Relaxed structures: HfZr4C2N3

In HfZr4C2N3, one C atom in 6 (next to 2 Hf and 4 Zr) was replaced by B, O or P. All runs used one cell of 30 atoms, in which the atoms and the lattice relaxed.

B substituting for C (next to 2 Hf and 4 Zr) in HfZr4C2N3 (Cm), 1 in 6, relaxed in PBE:
30
Lattice="-3.7959 -6.2894 0.0012 -6.6395 3.1437 0.0012 3.8061 1.1474 -6.9979" pbc="T T T"
Zr -1.897 -3.996 -6.279
Zr -2.843 -0.857 -6.28
Zr -3.789 2.282 -6.279
C -3.777 -2.858 -5.614
C -4.727 0.295 -5.614
C 0.968 0.292 -5.597
Zr -5.675 -1.711 -4.923
Zr 0.028 -1.709 -4.903
Zr -0.921 1.44 -4.903
N -0.943 -3.716 -4.182
N -1.877 -0.566 -4.181
N -2.84 2.576 -4.182
Zr -2.841 -2.586 -3.501
Zr -3.797 0.585 -3.501
Zr 1.882 0.567 -3.49
C -3.816 -4.591 -2.779
B -4.753 -1.433 -2.784
C -5.717 1.717 -2.779
Hf -5.69 -3.445 -2.105
Hf -6.646 -0.274 -2.105
Hf -0.935 -0.282 -2.122
N -7.576 -2.284 -1.387
N -1.869 -2.276 -1.387
N -2.816 0.864 -1.387
Zr -2.848 -4.287 -0.699
Zr -3.795 -1.144 -0.684
Zr -4.743 1.999 -0.699
N -4.748 -3.155 -0.023
N -5.701 0.005 -0.023
N -0.008 -0.002 -0.047

O substituting for C (next to 2 Hf and 4 Zr) in HfZr4C2N3 (Cm), 1 in 6, relaxed in PBE:
30
Lattice="-3.7752 -6.2685 -0.0004 -6.6108 3.1377 -0.0004 3.7862 1.1414 -6.9768" pbc="T T T"
Zr -2.83 -0.853 -6.256
Zr -1.888 -3.976 -6.249
Zr -3.771 2.27 -6.249
C -3.773 -2.835 -5.582
C -4.712 0.278 -5.582
C 0.958 0.289 -5.592
Zr -5.67 -1.709 -4.955
Zr 0.02 -1.707 -4.899
Zr -0.927 1.433 -4.899
N -0.928 -3.694 -4.133
N -1.904 -0.574 -4.14
N -2.815 2.566 -4.133
Zr -2.81 -2.619 -3.524
Zr -3.789 0.629 -3.524
Zr 1.857 0.56 -3.5
C -3.807 -4.544 -2.77
O -4.789 -1.444 -2.761
C -5.685 1.683 -2.77
Hf -5.676 -3.501 -2.08
Hf -0.918 -0.277 -2.102
Hf -6.666 -0.219 -2.08
N -7.493 -2.259 -1.408
N -1.855 -2.272 -1.412
N -2.801 0.868 -1.412
Zr -2.82 -4.265 -0.689
Zr -4.707 1.996 -0.689
Zr -3.711 -1.119 -0.64
N -4.725 -3.112 -0.069
N -5.658 -0.018 -0.069
N 0.002 0.001 -0.028

P substituting for C (next to 2 Hf and 4 Zr) in HfZr4C2N3 (Cm), 1 in 6, relaxed in PBE:
30
Lattice="-3.8142 -6.3332 -0.0027 -6.6789 3.1701 -0.0027 3.8224 1.1523 -7.0512" pbc="T T T"
Zr -1.908 -4.032 -6.316
Zr -2.862 -0.863 -6.337
Zr -3.818 2.305 -6.316
C -3.799 -2.876 -5.673
C -4.755 0.297 -5.673
C 0.983 0.296 -5.609
Zr -5.751 -1.734 -5.076
Zr 0.028 -1.715 -4.947
Zr -0.924 1.444 -4.947
N -0.93 -3.739 -4.211
N -1.894 -0.571 -4.217
N -2.841 2.602 -4.211
Zr -2.792 -2.674 -3.599
Zr -3.805 0.686 -3.599
Zr 1.882 0.567 -3.517
C -3.843 -4.621 -2.801
P -4.788 -1.443 -2.807
C -5.757 1.728 -2.801
Hf -5.757 -3.587 -2.079
Hf -0.935 -0.282 -2.139
Hf -6.78 -0.192 -2.079
N -7.617 -2.296 -1.4
N -1.891 -2.281 -1.394
N -2.837 0.856 -1.394
Zr -2.863 -4.311 -0.702
Zr -4.768 2.011 -0.702
Zr -3.739 -1.127 -0.58
N -0.014 -0.004 -0.074
N -4.782 -3.182 -0.032
N -5.744 0.009 -0.032
